Computed properties of Ag3PSe4 (I-42m)

This crystal was built from Cu3PSe4 (I-42m) by replacing Cu by Li, then replacing Li by Ag.

How was it computed?
We optimised the atoms and lattice with plane-wave HSE06 in VASP, keeping the symmetry. For comparison we relaxed it with r2SCAN (VASP) and the machine-learned potential PET-OMAD-S.

Computing times, on virtual CPUs of a shared Intel Xeon server
Method | k-points | One run
HSE06 (VASP) | 3×3×3 | 5.8 min on 6 CPUs
r2SCAN (VASP) | 6×6×6 | 5.2 min on 1 CPU
r2SCAN+D4 (VASP) | 6×6×6 | 2.8 min on 2 CPUs
rMGGAC (VASP) | 6×6×6 | 2.6 min on 2 CPUs
M06-SX (VASP) | 4×4×4 | 9.8 min on 16 CPUs
PET-OMAD-S | n/a | under 1 s on 1 CPU
One run is the wall time to compute the 8-atom cell from scratch, at fixed geometry with those k-points, plus any analysis of its bands, orbitals and charges, which differs between methods. Semilocal runs correct the energies, forces and stresses of HSE06 (VASP) for a coarse k-mesh, and a single run's time leaves them out.

The formation energy's elemental references include orthorhombic P. Optical values are for the mean permittivity over polarisations, from direct transitions, broadened by 0.1 eV or more, and lack excitons, local fields and phonons. They have a k-mesh of their own (10×10×10), which can leave them a few per cent off. For HSE06 they come from its own bands, often on a coarser mesh. The onset of absorption is not the band gap. In tests on known crystals, it was typically 23% too low in PBEsol and 8% too low in r2SCAN, but 9% too high with the hybrid HSE06. In tests on transparent crystals, the index at 589 nm was typically 11% too high in PBEsol and 6% too high in r2SCAN, and 3 or 4% off with the hybrid HSE06. The HSE06 k-mesh is coarse, which can put its gap about 0.05 eV off.

What does the calculation predict?
Property | Method and value
Band gap (eV) | HSE06 gives 1.31, r2SCAN gives 0.61
Formation energy (eV/atom) | HSE06 gives −0.196, r2SCAN gives −0.142, PET-OMAD-S gives −0.065
Volume per atom (Å³) | HSE06 gives 25.46, r2SCAN gives 25.10, PET-OMAD-S gives 24.21
Onset of strong absorption (10 per μm), in eV | HSE06 gives 2.42, r2SCAN gives 1.64
Reflectance at 589 nm (%) | HSE06 gives 24.4, r2SCAN gives 25.4

Local-orbital PBEsol in the program SIESTA disagrees on the band gap, giving 0.15 eV. PBEsol in the program VASP disagrees on the band gap, giving 0.15 eV.

What is known of its stability?
At 0 K, PBEsol in the program VASP finds a vibration that is very soft or unstable.

Where are the atoms?
The crystal is tetragonal (I-42m). Its primitive cell in extended XYZ format, in Å:
8
Lattice="-2.9889 2.9889 5.7 2.9889 -2.9889 5.7 2.9889 2.9889 -5.7" pbc="T T T"
P 0 0 5.7
Ag 0 0 0
Ag 2.989 0 2.85
Ag 0 2.989 2.85
Se 1.284 -1.284 4.417
Se 1.705 1.705 1.284
Se -1.284 1.284 4.417
Se 1.284 1.284 6.984